Crystal record: AgCu5Al (R3m)

AgCu5Al was derived from NiCu5Al (R3m; itself made from Cu by substitution) by replacing Ni by Ag.

We optimised the atoms and lattice with plane-wave PBEsol in our DFT code, keeping the symmetry. We then ran the hybrid HSE06 (our DFT code) and the hybrid HISS (our DFT code) on the result. For comparison we relaxed it with the machine-learned potential PET-OMat-S.

Computing times, on virtual CPUs of a shared AMD EPYC server
Method | k-points | One run
PBEsol (our DFT code) | 15×15×15 | 3.7 min on 1 CPU
r2SCAN (VASP) | 15×15×15 | not given
HISS (our DFT code) | 12×12×12 | 77 s on 16 CPUs
HSE06 (our DFT code) | 12×12×12 | 73 s on 16 CPUs
PET-OMat-S | n/a | under 1 s on 1 CPU
One run is the wall time to compute the 7-atom cell from scratch, at fixed geometry with those k-points, plus any analysis of its bands, orbitals and charges, which differs between methods.

HSE06 tends to make a metal's bands too wide and its moments too large, so a GGA is often nearer to measurement. HISS tends to make a metal's bands too wide and its moments too large, so a GGA is often nearer to measurement. HISS is a doubly range-separated hybrid on PBE, with exact exchange only at middle range. The density of states is a broadened average over interpolated bands, and can be 20% or more from the value at the Fermi level itself.

The crystal is trigonal (R3m). Its primitive cell in extended XYZ format, in Å:
7
Lattice="0.2385 -2.2958 1.3326 -0.2385 2.2958 1.3326 -14.3246 -2.2617 -1.3326" pbc="T T T"
Al -8.26 -1.632 1.333
Ag -4.159 0.341 1.333
Cu -14.226 -2.251 1.333
Cu -1.777 -0.958 1.333
Cu -6.317 -0.656 0
Cu -10.212 -2.608 0
Cu -12.346 -1.283 0

Property | Method and value
Formation energy (eV/atom) | PBEsol gives 0.033, PET-OMat-S gives 0.024
Volume per atom (Å³) | PBEsol gives 12.73, PET-OMat-S gives 13.27
Bulk modulus (GPa) | PET-OMat-S gives 123
Density of states at E_F (states/eV per atom) | PBEsol gives 0.30, HSE06 gives 0.21, HISS gives 0.20

It has no band gap in PBEsol. It has none in HISS or HSE06 either.

At 0 K, PET-OMat-S finds no imaginary vibration at the zone centre. In PBEsol it is unstable against its elements.